Crystal record: CoAg2Sn4 (C2/m)

This crystal was built from PdAg2Sn4 (C2/m) by replacing Pd by Co.

Structure relaxed by r2SCAN in our DFT code. Relaxed separately: PBEsol (our DFT code), the machine-learned potential PET-OMat-S and optPBE-vdW (VASP).

Computing times, on virtual CPUs of a shared AMD EPYC server
Method | k-points | One run
r2SCAN (our DFT code) | 9×9×7 | 2.2 min on 1 CPU
PBEsol (our DFT code) | 9×9×7 | 92 s on 1 CPU
optPBE-vdW (VASP) | 9×9×7 | not given
r2SCAN+rVV10 (our DFT code) | 9×9×7 | 82 s on 1 CPU
PET-OMat-S | n/a | under 1 s on 1 CPU
One run is the wall time to compute the 7-atom cell from scratch, at fixed geometry with those k-points, plus any analysis of its bands, orbitals and charges, which differs between methods.

The properties listed below are for a state with no moment on Co. optPBE-vdW is a nonlocal van der Waals functional whose exchange was fitted to molecular dimers. The density of states is a broadened average over interpolated bands, and can be 20% or more from the value at the Fermi level itself.

The crystal is monoclinic, C2/m (No. 12), with a = 12.817 Å, b = 4.145 Å, c = 5.691 Å, β = 100.9°. Its sites are Co 2a (0, 0, 0); Ag 4i (0.2000, 0, 0.344); Sn 4i (0.8289, 0, 0.163), 4i (0.5350, 0, 0.272).

Property | r2SCAN | PBEsol | PET-OMat-S | optPBE-vdW
Formation energy (eV/atom) | 0.071 | −0.072 | −0.030 | 0.008
Volume per atom (Å³) | 21.20 | 20.55 | 21.68 | 22.14
Bulk modulus (GPa) | 79 | 87 | 70 | n/a
Density of states at E_F (states/eV per atom) | 0.31 | 0.37 | n/a | 0.42
Shear modulus (GPa) | 39 | 40 | 30 | n/a
Debye temperature from elasticity (K) | 260 | 260 | 229 | n/a
Highest phonon at Γ (cm⁻¹) | n/a | 245 | 225 | n/a

It has no band gap in r2SCAN, and the states at the Fermi level are mainly Sn p and Co d.

At 0 K, PBEsol finds no imaginary vibration at the zone centre. In r2SCAN it is unstable against its elements.